Relaxed structures: LaTiTaO6

Biaxial strain was applied to LaTiTaO6 in the (001) plane. Positive strain is tensile. Indices refer to the conventional cell of the ordered crystal (Pna21). The atoms and the rest of the lattice relaxed, so that the only stress is the imposed one.

LaTiTaO6 (Pna21), relaxed in PBE (VASP):
{"group": "Pna2_1", "cell": {"a": 11.1, "b": 5.475, "c": 7.601}, "sites": [["La", "4a", 0.0422, 0.5436, 0.249], ["O", "4a", 0.0245, 0.774, 0.9647], ["O", "4a", 0.0283, 0.7669, 0.5366], ["O", "4a", 0.1237, 0.1499, 0.7523], ["O", "4a", 0.1434, 0.9575, 0.2493], ["O", "4a", 0.2094, 0.3656, 0.0554], ["O", "4a", 0.2143, 0.3687, 0.4457], ["Ta", "4a", 0.1447, 0.0362, 0.5047], ["Ti", "4a", 0.1427, 0.0346, 0.9924]]}

LaTiTaO6 (Pna21), -0.75% biaxial strain in the (001) plane, relaxed in PBE (VASP):
{"group": "Pna2_1", "cell": {"a": 11.016, "b": 5.434, "c": 7.636}, "sites": [["La", "4a", 0.0416, 0.5435, 0.2491], ["O", "4a", 0.0251, 0.773, 0.9655], ["O", "4a", 0.0279, 0.7667, 0.5361], ["O", "4a", 0.1241, 0.1492, 0.7523], ["O", "4a", 0.1439, 0.9589, 0.2501], ["O", "4a", 0.2083, 0.368, 0.0559], ["O", "4a", 0.213, 0.3726, 0.4462], ["Ta", "4a", 0.1447, 0.038, 0.5033], ["Ti", "4a", 0.1423, 0.0376, 0.9916]]}

LaTiTaO6 (Pna21), -1.5% biaxial strain in the (001) plane, relaxed in PBE (VASP):
{"group": "Pna2_1", "cell": {"a": 10.933, "b": 5.393, "c": 7.688}, "sites": [["La", "4a", 0.0412, 0.5428, 0.249], ["O", "4a", 0.0256, 0.7719, 0.9669], ["O", "4a", 0.0271, 0.7662, 0.5358], ["O", "4a", 0.1244, 0.148, 0.753], ["O", "4a", 0.1445, 0.9594, 0.2523], ["O", "4a", 0.2075, 0.3698, 0.0574], ["O", "4a", 0.2116, 0.3762, 0.4476], ["Ta", "4a", 0.1447, 0.0387, 0.5001], ["Ti", "4a", 0.1418, "1/24", 0.9879]]}

LaTiTaO6 (Pna21), -2.25% biaxial strain in the (001) plane, relaxed in PBE (VASP):
{"group": "Pna2_1", "cell": {"a": 10.85, "b": 5.352, "c": 7.756}, "sites": [["La", "4a", 0.0409, 0.5416, 0.2488], ["O", "4a", 0.0263, 0.7655, 0.5353], ["O", "4a", 0.0264, 0.7707, 0.9684], ["O", "4a", 0.1247, 0.147, 0.7537], ["O", "4a", 0.1451, 0.9597, 0.2547], ["O", "4a", 0.2071, 0.3712, 0.059], ["O", "4a", 0.2101, 0.3798, 0.4493], ["Ta", "4a", 0.1445, 0.0393, 0.4971], ["Ti", "4a", 0.1414, 0.0457, 0.9838]]}

LaTiTaO6 (Pna21), -2.25% biaxial strain in the (001) plane, other dimensions held, relaxed in PBE (VASP):
{"group": "Pna2_1", "cell": {"a": 10.85, "b": 5.352, "c": 7.601}, "sites": [["La", "4a", 0.0398, 0.5426, 0.2496], ["O", "4a", 0.0262, 0.7713, 0.9645], ["O", "4a", 0.0281, 0.7666, 0.5363], ["O", "4a", 0.1251, 0.1517, 0.7519], ["O", "4a", 0.1456, 0.9601, 0.2491], ["O", "4a", 0.2056, 0.3733, 0.0566], ["O", "4a", 0.2106, 0.3797, 0.4444], ["Ta", "4a", 0.1453, 0.0418, 0.5037], ["Ti", "4a", 0.142, 0.0402, 0.994]]}
